Relaxed structures: NbN

Biaxial strain was applied to NbN in the (0001) plane. Positive strain is tensile. The atoms and the rest of the lattice relaxed, so that the only stress is the imposed one.

NbN (P63/mmc), -0.8% biaxial strain in the (0001) plane, relaxed in PBE (Quantum ESPRESSO):
{"group": "P6_3/mmc", "cell": {"a": 2.958, "c": 5.589}, "sites": [["N", "2a", 0, 0, 0], ["Nb", "2c", "1/3", "2/3", 0.25]]}

NbN (P63/mmc), +0.8% biaxial strain in the (0001) plane, relaxed in PBE (Quantum ESPRESSO):
{"group": "P6_3/mmc", "cell": {"a": 3.006, "c": 5.545}, "sites": [["N", "2a", 0, 0, 0], ["Nb", "2c", "1/3", "2/3", 0.25]]}

NbN (P63/mmc), +1.6% biaxial strain in the (0001) plane, relaxed in PBE (Quantum ESPRESSO):
{"group": "P6_3/mmc", "cell": {"a": 3.03, "c": 5.523}, "sites": [["N", "2a", 0, 0, 0], ["Nb", "2c", "1/3", "2/3", 0.25]]}

NbN (P63/mmc), +1.6% biaxial strain in the (0001) plane, other dimensions held, relaxed in PBE (Quantum ESPRESSO):
{"group": "P6_3/mmc", "cell": {"a": 3.03, "c": 5.567}, "sites": [["N", "2a", 0, 0, 0], ["Nb", "2c", "1/3", "2/3", 0.25]]}
